Orthorhombic MnFe6Ga6 from first principles

The starting structure is that of HfFe6Ga6 (Immm), with Hf replaced by Mn.

VASP relaxed the atoms and the lattice in PBE, with PBE PAW potentials (Mn_pv, Fe_pv, Ga_d), a 520 eV cutoff, Gaussian smearing of 0.1 eV and 6×6×6 k-points along the computed cell's own vectors. The spins are collinear and spin–orbit coupling is left out, so no moment has an orbital part. An atom's moment is the part within a sphere round it, so the atoms' moments needn't add up to the cell's. In a test, such moments on V to Ni lay typically 0.2 to 0.4 μB from measured ordered moments. In a test, a search of spin orders like the one below ended with antiparallel spins for three in four known antiferromagnets, and with parallel ones for seven in eight ferromagnets.

Computing times, on virtual CPUs of a shared Intel Xeon server
Method | k-points | Work | Runs | Total CPU time
PBE (VASP) | 6×6×6 | 1 cell of 13 atoms, relaxed | 6 | 4.9 h
A total includes any relaxation, mostly from another method's geometry, and further runs for band edges, spin states, other properties or references, whose cells and meshes can differ.

The PBE formation energy is against the pure elements, each relaxed by the same method, and has no fitted corrections. In a test on known compounds, such values lay typically 0.05 eV per atom from measured enthalpies, and over 0.18 in one case of ten. It doesn't show whether the crystal is stable against other compounds.

Net spin moment of the 13-atom cell: PBE gives 15.10 μB
Formation energy: PBE gives −0.154 eV/atom
Volume: PBE gives 13.79 Å³ per atom

In PBE the state given has parallel spins, and no gap or one of under 0.1 eV. Its spins started with sizes of 4 μB on Mn and 3 μB on Fe. The crystal was first relaxed from a start with parallel spins, and two other patterns of signs were then tried at that geometry. The first state is the one given. The nearest other had antiparallel spins that cancel, and lay 56 meV per atom of Fe or Mn above it. An order that wasn't tried may lie lower. The relaxation kept the symmetry of the atoms and their starting spins. Any distortions of under 0.02 Å were then averaged out.

The crystal is orthorhombic (Immm). Its 13-atom cell in extended XYZ format, in Å:
13
Lattice="-2.4835 4.2013 4.2948 2.4835 -4.2013 4.2948 2.4835 4.2013 -4.2948" pbc="T T T"
Mn 0 0 0
Fe 0 2.121 4.295
Fe 2.483 2.08 0
Fe 1.242 2.101 -2.147
Fe 1.242 -2.101 2.147
Fe -1.242 2.101 2.147
Fe 1.242 2.101 2.147
Ga 0 2.607 0
Ga 0 5.795 0
Ga 0 0 5.715
Ga 0 0 2.874
Ga 2.483 0 1.444
Ga 0 4.201 2.85

Spin moments in μB, in the same order of atoms:
PBE: 3.63 2.02 2.02 2.03 2.03 2.03 2.03 −0.10 −0.10 −0.08 −0.08 −0.09 −0.09